Relaxed structures: In3Ga3P2As4

In In3Ga3P2As4, every P atom was replaced by N or Sb. Each began in the structure of In3Ga3P2As4, and the atoms and the lattice relaxed within its symmetry.

In3Ga3P2As4 (P3m1), relaxed in LDA (GPAW):
{"group": "P3m1", "cell": {"a": 4.058, "c": 20.108}, "sites": [["As", "1a", 0, 0, 0.2914], ["As", "1a", 0, 0, 0.6308], ["As", "1c", "2/3", "1/3", 0.1301], ["As", "1c", "2/3", "1/3", 0.4518], ["Ga", "1a", 0, 0, 0.1693], ["Ga", "1c", "2/3", "1/3", 0.3305], ["Ga", "1c", "2/3", "1/3", 0.6701], ["In", "1a", 0, 0, 0.5014], ["In", "1a", 0, 0, 0.8313], ["In", "1c", "2/3", "1/3", 0.0003], ["P", "1a", 0, 0, 0.9565], ["P", "1c", "2/3", "1/3", 0.7876]]}

In3Ga3P2As4 (P3m1), relaxed in vdW-DF2 (VASP):
{"group": "P3m1", "cell": {"a": 4.272, "c": 21.207}, "sites": [["As", "1a", 0, 0, 0.291], ["As", "1a", 0, 0, 0.6318], ["As", "1c", "2/3", "1/3", 0.1293], ["As", "1c", "2/3", "1/3", 0.452], ["Ga", "1a", 0, 0, 0.1689], ["Ga", "1c", "2/3", "1/3", 0.3308], ["Ga", "1c", "2/3", "1/3", 0.6717], ["In", "1a", 0, 0, 0.5019], ["In", "1a", 0, 0, 0.831], ["In", "1c", "2/3", "1/3", 0.9991], ["P", "1a", 0, 0, 0.9558], ["P", "1c", "2/3", "1/3", 0.7877]]}

In3Ga3P2As4 (P3m1), relaxed in SCAN (VASP):
{"group": "P3m1", "cell": {"a": 4.097, "c": 20.292}, "sites": [["As", "1a", 0, 0, 0.2913], ["As", "1a", 0, 0, 0.6307], ["As", "1c", "2/3", "1/3", 0.1308], ["As", "1c", "2/3", "1/3", 0.4515], ["Ga", "1a", 0, 0, 0.1694], ["Ga", "1c", "2/3", "1/3", 0.3306], ["Ga", "1c", "2/3", "1/3", 0.6695], ["In", "1a", 0, 0, 0.5012], ["In", "1a", 0, 0, 0.8312], ["In", "1c", "2/3", "1/3", 0.0011], ["P", "1a", 0, 0, 0.9569], ["P", "1c", "2/3", "1/3", 0.7868]]}

In3Ga3P2As4 (P3m1), relaxed in HSE06 (VASP):
{"group": "P3m1", "cell": {"a": 4.122, "c": 20.38}, "sites": [["As", "1a", 0, 0, 0.2916], ["As", "1a", 0, 0, 0.6309], ["As", "1c", "2/3", "1/3", 0.1306], ["As", "1c", "2/3", "1/3", 0.4517], ["Ga", "1a", 0, 0, 0.1697], ["Ga", "1c", "2/3", "1/3", 0.3305], ["Ga", "1c", "2/3", "1/3", 0.6702], ["In", "1a", 0, 0, 0.5009], ["In", "1a", 0, 0, 0.8308], ["In", "1c", "2/3", "1/3", 0.0003], ["P", "1a", 0, 0, 0.9565], ["P", "1c", "2/3", "1/3", 0.7871]]}

In3Ga3P2As4 (P3m1), relaxed in BLYP (SIESTA):
{"group": "P3m1", "cell": {"a": 4.259, "c": 21.078}, "sites": [["As", "1a", 0, 0, 0.2913], ["As", "1a", 0, 0, 0.631], ["As", "1c", "2/3", "1/3", 0.1301], ["As", "1c", "2/3", "1/3", 0.452], ["Ga", "1a", 0, 0, 0.1694], ["Ga", "1c", "2/3", "1/3", 0.3308], ["Ga", "1c", "2/3", "1/3", 0.6706], ["In", "1a", 0, 0, 0.5013], ["In", "1a", 0, 0, 0.8309], ["In", "1c", "2/3", "1/3", 0], ["P", "1a", 0, 0, 0.9564], ["P", "1c", "2/3", "1/3", 0.7873]]}

In3Ga3N2As4 (P3m1), relaxed in PBEsol (VASP):
{"group": "P3m1", "cell": {"a": 3.888, "c": 19.168}, "sites": [["As", "1a", 0, 0, 0.2834], ["As", "1a", 0, 0, 0.6531], ["As", "1c", "2/3", "1/3", 0.1095], ["As", "1c", "2/3", "1/3", 0.456], ["Ga", "1a", 0, 0, 0.1548], ["Ga", "1c", "2/3", "1/3", 0.3287], ["Ga", "1c", "2/3", "1/3", 0.7011], ["In", "1a", 0, 0, 0.5172], ["In", "1a", 0, 0, 0.8308], ["In", "1c", "2/3", "1/3", 0.9706], ["N", "1a", 0, 0, 0.943], ["N", "1c", "2/3", "1/3", 0.8028]]}

In3Ga3N2As4 (P3m1), relaxed in LDA (GPAW):
{"group": "P3m1", "cell": {"a": 3.854, "c": 19.022}, "sites": [["As", "1a", 0, 0, 0.283], ["As", "1a", 0, 0, 0.6527], ["As", "1c", "2/3", "1/3", 0.1083], ["As", "1c", "2/3", "1/3", 0.4567], ["Ga", "1a", 0, 0, 0.1542], ["Ga", "1c", "2/3", "1/3", 0.329], ["Ga", "1c", "2/3", "1/3", 0.701], ["In", "1a", 0, 0, 0.5173], ["In", "1a", 0, 0, 0.8312], ["In", "1c", "2/3", "1/3", 0.9701], ["N", "1a", 0, 0, 0.943], ["N", "1c", "2/3", "1/3", 0.8044]]}

In3Ga3N2As4 (P3m1), relaxed in SCAN (VASP):
{"group": "P3m1", "cell": {"a": 3.888, "c": 19.191}, "sites": [["As", "1a", 0, 0, 0.2837], ["As", "1a", 0, 0, 0.6522], ["As", "1c", "2/3", "1/3", 0.1102], ["As", "1c", "2/3", "1/3", 0.4559], ["Ga", "1a", 0, 0, 0.1551], ["Ga", "1c", "2/3", "1/3", 0.329], ["Ga", "1c", "2/3", "1/3", 0.7006], ["In", "1a", 0, 0, 0.5163], ["In", "1a", 0, 0, 0.8308], ["In", "1c", "2/3", "1/3", 0.972], ["N", "1a", 0, 0, 0.943], ["N", "1c", "2/3", "1/3", 0.8022]]}

In3Ga3N2As4 (P3m1), relaxed in BLYP (SIESTA):
{"group": "P3m1", "cell": {"a": 4.051, "c": 19.878}, "sites": [["As", "1a", 0, 0, 0.2845], ["As", "1a", 0, 0, 0.6522], ["As", "1c", "2/3", "1/3", 0.111], ["As", "1c", "2/3", "1/3", 0.457], ["Ga", "1a", 0, 0, 0.1554], ["Ga", "1c", "2/3", "1/3", 0.3292], ["Ga", "1c", "2/3", "1/3", 0.6993], ["In", "1a", 0, 0, 0.5161], ["In", "1a", 0, 0, 0.8308], ["In", "1c", "2/3", "1/3", 0.9719], ["N", "1a", 0, 0, 0.9429], ["N", "1c", "2/3", "1/3", 0.8007]]}

In3Ga3Sb2As4 (P3m1), relaxed in r2SCAN (VASP):
{"group": "P3m1", "cell": {"a": 4.256, "c": 21.237}, "sites": [["As", "1a", 0, 0, 0.2964], ["As", "1a", 0, 0, 0.6163], ["As", "1c", "2/3", "1/3", 0.1449], ["As", "1c", "2/3", "1/3", 0.4473], ["Ga", "1a", 0, 0, 0.1797], ["Ga", "1c", "2/3", "1/3", 0.331], ["Ga", "1c", "2/3", "1/3", 0.6508], ["In", "1a", 0, 0, 0.4909], ["In", "1a", 0, 0, 0.8325], ["In", "1c", "2/3", "1/3", 0.021], ["Sb", "1a", 0, 0, 0.9641], ["Sb", "1c", "2/3", "1/3", 0.7762]]}

In3Ga3Sb2As4 (P3m1), relaxed in PBEsol (VASP):
{"group": "P3m1", "cell": {"a": 4.241, "c": 21.171}, "sites": [["As", "1a", 0, 0, 0.2967], ["As", "1a", 0, 0, 0.6166], ["As", "1c", "2/3", "1/3", 0.1451], ["As", "1c", "2/3", "1/3", 0.4475], ["Ga", "1a", 0, 0, 0.1797], ["Ga", "1c", "2/3", "1/3", 0.3309], ["Ga", "1c", "2/3", "1/3", 0.6499], ["In", "1a", 0, 0, 0.4911], ["In", "1a", 0, 0, 0.8326], ["In", "1c", "2/3", "1/3", 0.0213], ["Sb", "1a", 0, 0, 0.9639], ["Sb", "1c", "2/3", "1/3", 0.7758]]}

In3Ga3Sb2As4 (P3m1), relaxed in LDA (GPAW):
{"group": "P3m1", "cell": {"a": 4.199, "c": 20.933}, "sites": [["As", "1a", 0, 0, 0.2965], ["As", "1a", 0, 0, 0.6169], ["As", "1c", "2/3", "1/3", 0.1442], ["As", "1c", "2/3", "1/3", 0.4482], ["Ga", "1a", 0, 0, 0.179], ["Ga", "1c", "2/3", "1/3", 0.331], ["Ga", "1c", "2/3", "1/3", 0.6507], ["In", "1a", 0, 0, 0.4915], ["In", "1a", 0, 0, 0.8326], ["In", "1c", "2/3", "1/3", 0.0204], ["Sb", "1a", 0, 0, 0.9636], ["Sb", "1c", "2/3", "1/3", 0.7764]]}

In3Ga3Sb2As4 (P3m1), relaxed in vdW-DF2 (VASP):
{"group": "P3m1", "cell": {"a": 4.455, "c": 22.198}, "sites": [["As", "1a", 0, 0, 0.2962], ["As", "1a", 0, 0, 0.6167], ["As", "1c", "2/3", "1/3", 0.1437], ["As", "1c", "2/3", "1/3", 0.4479], ["Ga", "1a", 0, 0, 0.1794], ["Ga", "1c", "2/3", "1/3", 0.3313], ["Ga", "1c", "2/3", "1/3", 0.6512], ["In", "1a", 0, 0, 0.491], ["In", "1a", 0, 0, 0.8323], ["In", "1c", "2/3", "1/3", 0.0199], ["Sb", "1a", 0, 0, 0.9641], ["Sb", "1c", "2/3", "1/3", 0.7774]]}

In3Ga3Sb2As4 (P3m1), relaxed in SCAN (VASP):
{"group": "P3m1", "cell": {"a": 4.24, "c": 21.183}, "sites": [["As", "1a", 0, 0, 0.2959], ["As", "1a", 0, 0, 0.6167], ["As", "1c", "2/3", "1/3", 0.1444], ["As", "1c", "2/3", "1/3", 0.4474], ["Ga", "1a", 0, 0, 0.179], ["Ga", "1c", "2/3", "1/3", 0.3305], ["Ga", "1c", "2/3", "1/3", 0.651], ["In", "1a", 0, 0, 0.4913], ["In", "1a", 0, 0, 0.8331], ["In", "1c", "2/3", "1/3", 0.0207], ["Sb", "1a", 0, 0, 0.9642], ["Sb", "1c", "2/3", "1/3", 0.7768]]}

In3Ga3Sb2As4 (P3m1), relaxed in BLYP (SIESTA):
{"group": "P3m1", "cell": {"a": 4.431, "c": 22.019}, "sites": [["As", "1a", 0, 0, 0.2962], ["As", "1a", 0, 0, 0.6166], ["As", "1c", "2/3", "1/3", 0.1437], ["As", "1c", "2/3", "1/3", 0.448], ["Ga", "1a", 0, 0, 0.1793], ["Ga", "1c", "2/3", "1/3", 0.3313], ["Ga", "1c", "2/3", "1/3", 0.651], ["In", "1a", 0, 0, 0.4909], ["In", "1a", 0, 0, 0.8322], ["In", "1c", "2/3", "1/3", 0.0199], ["Sb", "1a", 0, 0, 0.9643], ["Sb", "1c", "2/3", "1/3", 0.7775]]}
